Relaxed structures: FeBr2

A second layer was laid on a sheet of FeBr2, in different stackings. The atoms and the in-plane lattice relaxed, and the threefold axis kept the layers from sliding.

A sheet of FeBr2, spin-polarized, relaxed in r2SCAN+rVV10 (VASP):
3
Lattice="3.7009 0 0 -1.8504 3.2051 0 0 0 16.0147" pbc="T T F"
Br 1.85 1.068 6.516
Fe 0 0 8.007
Br 0 2.137 9.498

A sheet of FeBr2, two layers, parallel, Br over Br, spin-polarized, relaxed in r2SCAN+rVV10 (VASP):
6
Lattice="3.6972 0 0 -1.8486 3.2019 0 0 0 22.7422" pbc="T T F"
Br 1.849 1.067 6.469
Fe 0 0 7.961
Br 0 2.135 9.453
Br 0 2.135 13.289
Fe 1.849 1.067 14.781
Br 0 0 16.273

A sheet of FeBr2, two layers, parallel, Br over Fe, spin-polarized, relaxed in r2SCAN+rVV10 (VASP):
6
Lattice="3.7002 0 0 -1.8501 3.2045 0 0 0 22.0422" pbc="T T F"
Br 1.85 1.068 6.394
Fe 0 0 7.886
Br 0 2.136 9.376
Br 0 0 12.667
Fe 0 2.136 14.156
Br 1.85 1.068 15.648

A sheet of FeBr2, two layers, parallel, Br over a deeper Br, spin-polarized, relaxed in r2SCAN+rVV10 (VASP):
6
Lattice="3.7008 0 0 -1.8504 3.205 0 0 0 22.0422" pbc="T T F"
Br 1.85 1.068 6.405
Fe 0 0 7.896
Br 0 2.137 9.386
Br 1.85 1.068 12.656
Fe 0 0 14.146
Br 0 2.137 15.637

A sheet of FeBr2, two layers, turned 180°, Br over a deeper Br, spin-polarized, relaxed in r2SCAN+rVV10 (VASP):
6
Lattice="3.7003 0 0 -1.8502 3.2046 0 0 0 22.0422" pbc="T T F"
Br 1.85 1.068 6.398
Fe 0 0 7.889
Br 0 2.136 9.379
Br 1.85 1.068 12.663
Fe 0 2.136 14.153
Br 0 0 15.644
